Relaxed structures: FeS

The amount of Li in a sheet of FeS was varied, by putting it in place of one Fe atom in cells of 36, 16 and 8 atoms. In each cell the atoms and the in-plane lattice relaxed.

A sheet of FeS, relaxed in LDA:
4
Lattice="3.5115 0 0 0 3.5115 0 0 0 15.4503" pbc="T T F"
S 0 1.756 6.529
Fe 0 0 7.725
Fe 1.756 1.756 7.725
S 1.756 0 8.921

Li substituting for Fe in a sheet of FeS, 5.56% Li, relaxed in LDA:
36
Lattice="10.5491 0 0 0 10.5491 0 0 0 15.4503" pbc="T T F"
S 3.647 1.758 6.519
S 10.418 1.758 6.519
S 3.533 5.26 6.49
S 10.533 5.26 6.49
S 3.533 8.805 6.49
S 10.533 8.805 6.49
S 7.033 1.758 6.593
S 7.033 5.244 6.556
S 7.033 8.822 6.556
Fe 0.006 0.006 7.725
Fe 3.51 0.006 7.725
Li 1.758 1.758 7.725
Fe 0.006 3.51 7.725
Fe 3.51 3.51 7.725
Fe 1.758 5.279 7.668
Fe 5.265 5.265 7.725
Fe 8.801 5.265 7.725
Fe 0.006 7.033 7.655
Fe 3.511 7.033 7.655
Fe 7.033 7.033 7.725
Fe 1.758 8.787 7.668
Fe 5.265 8.801 7.725
Fe 8.801 8.801 7.725
Fe 7.033 0.006 7.796
Fe 5.279 1.758 7.782
Fe 8.787 1.758 7.782
Fe 7.033 3.511 7.796
S 1.758 3.647 8.931
S 1.758 7.033 8.857
S 5.244 7.033 8.895
S 8.822 7.033 8.895
S 1.758 10.418 8.931
S 5.26 3.533 8.96
S 8.805 3.533 8.96
S 5.26 10.533 8.96
S 8.805 10.533 8.96

Li substituting for Fe in a sheet of FeS, 12.5% Li, relaxed in LDA:
16
Lattice="7.0483 0 0 0 7.0483 0 0 0 15.4503" pbc="T T F"
S 3.62 1.762 6.508
S 6.952 1.762 6.508
S 3.528 5.286 6.522
S 7.045 5.286 6.522
Fe 0.007 0.007 7.725
Fe 3.518 0.007 7.725
Li 1.762 1.762 7.725
Fe 5.286 1.762 7.729
Fe 0.007 3.518 7.725
Fe 3.518 3.518 7.725
Fe 1.762 5.286 7.721
Fe 5.286 5.286 7.725
S 5.286 3.528 8.929
S 1.762 3.62 8.943
S 1.762 6.952 8.943
S 5.286 7.045 8.929

Li substituting for Fe in a sheet of FeS, 25% Li, spin-polarized, relaxed in LDA:
8
Lattice="-3.5481 3.5481 0 -3.5481 -3.5481 0 0 0 15.4503" pbc="T T F"
S -3.642 -1.774 6.495
S -3.454 1.774 6.495
Li -1.774 -1.774 7.725
Fe -3.548 0 7.725
Fe 0 0 7.725
Fe -1.774 1.774 7.725
S -5.322 -0.094 8.955
S -1.774 0.094 8.955
